Relaxed structures: Mn4NiAl5

In Mn4NiAl5, every Al atom was replaced by Ga or In. Each began in the structure of Mn4NiAl5, and the atoms and the lattice relaxed within its symmetry.

Mn4NiGa5 (P4/mmm), spin-polarized, relaxed in PBEsol (VASP):
{"group": "P4/mmm", "cell": {"a": 2.685, "c": 17.446}, "sites": [["Ga", "1d", 0.5, 0.5, 0.5], ["Ga", "2h", 0.5, 0.5, 0.0937], ["Ga", "2h", 0.5, 0.5, 0.2958], ["Mn", "2g", 0, 0, 0.1939], ["Mn", "2g", 0, 0, 0.3976], ["Ni", "1a", 0, 0, 0]]}

Mn4NiIn5 (P4/mmm), spin-polarized, relaxed in PBEsol (VASP):
{"group": "P4/mmm", "cell": {"a": 2.951, "c": 18.52}, "sites": [["In", "1d", 0.5, 0.5, 0.5], ["In", "2h", 0.5, 0.5, 0.0909], ["In", "2h", 0.5, 0.5, 0.295], ["Mn", "2g", 0, 0, 0.1921], ["Mn", "2g", 0, 0, 0.3976], ["Ni", "1a", 0, 0, 0]]}

Mn4NiGa5 (P4/mmm), held on the lattice of Mn4NiAl5, spin-polarized, relaxed in r2SCAN (VASP):
{"group": "P4/mmm", "cell": {"a": 2.737, "c": 17.464}, "sites": [["Ga", "1d", 0.5, 0.5, 0.5], ["Ga", "2h", 0.5, 0.5, 0.0892], ["Ga", "2h", 0.5, 0.5, 0.2939], ["Mn", "2g", 0, 0, 0.19], ["Mn", "2g", 0, 0, 0.3969], ["Ni", "1a", 0, 0, 0]]}

Mn4NiGa5 (P4/mmm), held on the lattice of Mn4NiAl5, spin-polarized, relaxed in PBEsol (VASP):
{"group": "P4/mmm", "cell": {"a": 2.751, "c": 16.524}, "sites": [["Ga", "1d", 0.5, 0.5, 0.5], ["Ga", "2h", 0.5, 0.5, 0.0934], ["Ga", "2h", 0.5, 0.5, 0.2961], ["Mn", "2g", 0, 0, 0.1942], ["Mn", "2g", 0, 0, 0.3979], ["Ni", "1a", 0, 0, 0]]}
